Relaxed structures: Sb4TeSe

A uniaxial stress strained Sb4TeSe along [0001]. Positive strain is tensile. Indices refer to the conventional cell of the ordered crystal (P-3m1). The atoms and the rest of the lattice relaxed, so that the only stress is the imposed one.

Sb4TeSe (P-3m1), +0.75% uniaxial strain along [0001], relaxed in PBEsol (VASP):
{"group": "P-3m1", "cell": {"a": 4.154, "c": 23.133}, "sites": [["Sb", "2c", 0, 0, 0.121], ["Sb", "2d", "1/3", "2/3", 0.0495], ["Sb", "2d", "1/3", "2/3", 0.2812], ["Sb", "2d", "1/3", "2/3", 0.5353], ["Se", "2d", "1/3", "2/3", 0.79], ["Te", "2c", 0, 0, 0.3613]]}

Sb4TeSe (P-3m1), +1.5% uniaxial strain along [0001], relaxed in PBEsol (VASP):
{"group": "P-3m1", "cell": {"a": 4.144, "c": 23.305}, "sites": [["Sb", "2c", 0, 0, 0.1208], ["Sb", "2d", "1/3", "2/3", 0.0496], ["Sb", "2d", "1/3", "2/3", 0.2811], ["Sb", "2d", "1/3", "2/3", 0.5352], ["Se", "2d", "1/3", "2/3", 0.7899], ["Te", "2c", 0, 0, 0.3609]]}

Sb4TeSe (P-3m1), +2.25% uniaxial strain along [0001], relaxed in PBEsol (VASP):
{"group": "P-3m1", "cell": {"a": 4.135, "c": 23.477}, "sites": [["Sb", "2c", 0, 0, 0.1207], ["Sb", "2d", "1/3", "2/3", 0.0498], ["Sb", "2d", "1/3", "2/3", 0.281], ["Sb", "2d", "1/3", "2/3", 0.535], ["Se", "2d", "1/3", "2/3", 0.7898], ["Te", "2c", 0, 0, 0.3605]]}

Sb4TeSe (P-3m1), +2.25% uniaxial strain along [0001], other dimensions held, relaxed in PBEsol (VASP):
{"group": "P-3m1", "cell": {"a": 4.165, "c": 23.477}, "sites": [["Sb", "2c", 0, 0, 0.1207], ["Sb", "2d", "1/3", "2/3", 0.0503], ["Sb", "2d", "1/3", "2/3", 0.281], ["Sb", "2d", "1/3", "2/3", 0.5348], ["Se", "2d", "1/3", "2/3", 0.7894], ["Te", "2c", 0, 0, 0.3601]]}
